Crystal record: ZnIn2Se4 (R3m)

ZnIn2Se4 was derived from ZnIn2S4 (R3m) by replacing S by Se.

Structure relaxed by r2SCAN+D3(BJ) in our DFT code. Also run on that structure: the hybrid HSE06+D3(BJ) (VASP). Relaxed separately: rVV10 (our DFT code) and LDA+U (VASP; U = 5 eV on Zn d).

Computing times, on virtual CPUs of a shared AMD EPYC server
Method | k-points | One run
r2SCAN+D3(BJ) (our DFT code) | 7×7×7 | 98 s on 1 CPU
rVV10 (our DFT code) | 7×7×7 | 56 s on 1 CPU
LDA+U (VASP) | 7×7×7 | not given
r2SCAN+D4 (our DFT code) | 7×7×7 | 52 s on 1 CPU
TASK (VASP) | 7×7×7 | not given
HSEsol (our DFT code) | 4×4×4 | 67 s on 2 CPUs
HSE06+D3(BJ) (VASP) | 4×4×4 | not given
One run is the wall time to compute the 7-atom cell from scratch, at fixed geometry with those k-points, plus any analysis of its bands, orbitals and charges, which differs between methods.

The crystal is trigonal (R3m). Its primitive cell in fractional coordinates:
a, b, c = 4.038, 4.038, 13.137 Å; α, β, γ = 90°, 98.84°, 120°
Se 0.807 0.9035 0.7105
Se 0.2942 0.6471 0.9413
Se 0.9479 0.4739 0.4218
Se 0.1296 0.0648 0.1943
Zn 0.993 0.9965 0.9895
In 0.5324 0.7662 0.2986
In 0.08 0.54 0.62

Zn has 4 Se at 2.41 to 2.65 Å.

Property | Method and value
Band gap (eV) | r2SCAN+D3(BJ) gives 0.34, HSE06+D3(BJ) gives 0.77, rVV10 gives 0.00, LDA+U gives 0.19
Formation energy (eV/atom) | r2SCAN+D3(BJ) gives −0.677, rVV10 gives −0.494
Volume per atom (Å³) | r2SCAN+D3(BJ) gives 26.08, rVV10 gives 27.57, LDA+U gives 24.90
Bulk modulus (GPa) | rVV10 gives 40
Harmonic-mean electron mass (m_e) | r2SCAN+D3(BJ) gives 0.087
Harmonic-mean hole mass (m_e) | r2SCAN+D3(BJ) gives 0.23
Shear modulus (GPa) | rVV10 gives 14

In r2SCAN+D3(BJ) the valence edge is mainly Se p; the conduction edge is mainly In s and Se p.

A sample of this composition has been made, with a cell that fits I-42m (quoted by Mantilla et al., 2004).

At 0 K, r2SCAN+D3(BJ) finds no imaginary vibration at the zone centre.